Computed properties of ScZr3 (P-6m2)

ScZr3 was modelled from YZr3 (P-6m2) by replacing Y by Sc.

Method
r2SCAN: meta-GGA DFT (our DFT code), gave the structure
HSE06: hybrid DFT (our DFT code), relaxed for itself

Computing times, on virtual CPUs of a shared AMD EPYC server
Method | k-points | One run
r2SCAN (our DFT code) | 13×13×4 | 44 s on 1 CPU
mBEEF (VASP) | 13×13×4 | not given
r2SCAN+SOC (our DFT code) | 13×13×4 | 83 s on 1 CPU
HSE06 (our DFT code) | 11×11×3 | 67 s on 4 CPUs
HISS+SOC (our DFT code) | 11×11×3 | 72 s on 16 CPUs
One run is the wall time to compute the 4-atom cell from scratch, at fixed geometry with those k-points, plus any analysis of its bands, orbitals and charges, which differs between methods.

The plasma energy is the unscreened one, from the bands' slopes on the Fermi surface, which was sampled on a fine grid of its own, and not on the k-mesh. It is not the plasmon's energy, which is shifted by transitions between bands. Among metals that have been measured, Drude fits to optical data mostly come within 10% of such values for simple and noble metals. They are up to about 40% lower for transition metals and their compounds, and lower still for strongly correlated ones. The mean over directions is a root mean square, and can be far from the value in any one direction: here the values in the basal plane and along c differ by a factor of up to 1.6. The resistivity is only the part that phonons cause in a perfect, ordered crystal, by the Boltzmann equation with harmonic phonons and no thermal expansion. In tests, half of 74 compounds measured 1.1 to 2 times r2SCAN's value, or 1.2 to 2.1 times PBEsol's, in part from their defects. A quarter measured more, carbides often several times as much, and a few about a third less than was computed. With a mean free path under about 3 nm a real metal's resistivity begins to saturate. That is left out, and may be why PBEsol puts titanium's and vanadium's about 25% high. Vanadium's is 60% high in r2SCAN, which makes its coupling too strong. The mean over directions is the inverse of the mean conductivity, and is near a polycrystal's value. HSE06 tends to make a metal's bands too wide and its moments too large, so a GGA is often nearer to measurement.

Structure
The crystal is hexagonal, P-6m2 (No. 187), with a = 3.263 Å, c = 10.287 Å. Its sites are Sc 1e (2/3, 1/3, 0); Zr 1f (2/3, 1/3, 1/2), 2g (0, 0, 0.2529).

Properties
Method | Formation energy (eV/atom) | Volume per atom (Å³) | Resistivity from phonons at 300 K (mean over directions), in μΩ cm | Drude plasma energy (mean over directions), in eV
r2SCAN | −0.009 | 23.71 | 79.5 | 2.87
HSE06 | −0.012 | 23.81 | n/a | n/a

It has no band gap in r2SCAN, and the states at the Fermi level are mainly Zr d and Sc d. It has none in HSE06 or HISS+SOC either.

Stability
At 0 K, r2SCAN finds no imaginary vibration in a supercell of 200 atoms.